Computed properties of BaSrZnCd3Al2Si2 (P1)

This crystal was derived from SrZn2GeSi (I4mm) by replacing 75% of the Zn by Cd in an ordered pattern, then replacing Ge by Al, then replacing 50% of the Sr by Ba in an ordered pattern.

The geometry is from r2SCAN (our DFT code, 500 eV cutoff). Values from PBEsol (our DFT code) and the hybrid HISS+SOC (our DFT code) follow a separate relaxation.

Computing times, on virtual CPUs of a shared AMD EPYC server
Method | k-points | One run
r2SCAN (our DFT code) | 6×6×5 | 2.9 min on 2 CPUs
PBEsol (our DFT code) | 6×6×5 | 3.2 min on 1 CPU
mBEEF (VASP) | 6×6×5 | not given
r2SCAN+D3(BJ) (our DFT code) | 6×6×5 | 2 min on 1 CPU
HSE06 (our DFT code) | 6×6×5 | 1.8 min on 8 CPUs
HISS+SOC (our DFT code) | 6×6×5 | 6.6 min on 16 CPUs
One run is the wall time to compute the 10-atom cell from scratch, at fixed geometry with those k-points, plus any analysis of its bands, orbitals and charges, which differs between methods.

HISS+SOC tends to make a metal's bands too wide and its moments too large, so a GGA is often nearer to measurement. HISS is a doubly range-separated hybrid on PBE, with exact exchange only at middle range. The density of states is a broadened average over interpolated bands, and can be 20% or more from the value at the Fermi level itself.

Triclinic, P1 (No. 1), with a = 6.410 Å, b = 6.412 Å, c = 6.472 Å, α = 119.7°, β = 90.0°, γ = 90.0°
Si (0.509, 0.102, 0.221), (0.990, 0.617, 0.220)
Cd (0.251, 0.000, 0.501), (0.748, 0.500, 0.498), (0.252, 0.501, 0.503)
Zn (0.749, 0.996, 0.494)
Al (0.989, 0.380, 0.775), (0.510, 0.897, 0.776)
Ba (0.002, 0.003, 0.008)
Sr (0.499, 0.507, 0.009)

At 0 K, r2SCAN finds no imaginary vibration at the zone centre. Its r2SCAN energy of mixing from Sr2ZnCd3Al2Si2 and Ba2ZnCd3Al2Si2 in the C2 structure is +5 meV/atom.

Property | r2SCAN | PBEsol | HISS+SOC
Formation energy (eV/atom) | −0.295 | −0.279 | n/a
Volume per atom (Å³) | 23.11 | 22.28 | 23.04
Bulk modulus (GPa) | n/a | 58 | n/a
Density of states within 0.4 eV of E_F (states/eV per atom) | 0.26 | 0.27 | 0.22
Shear modulus (GPa) | n/a | 41 | n/a
Debye temperature from elasticity (K) | n/a | 319 | n/a

It has no band gap in r2SCAN. It has none in HSE06 or HISS+SOC either.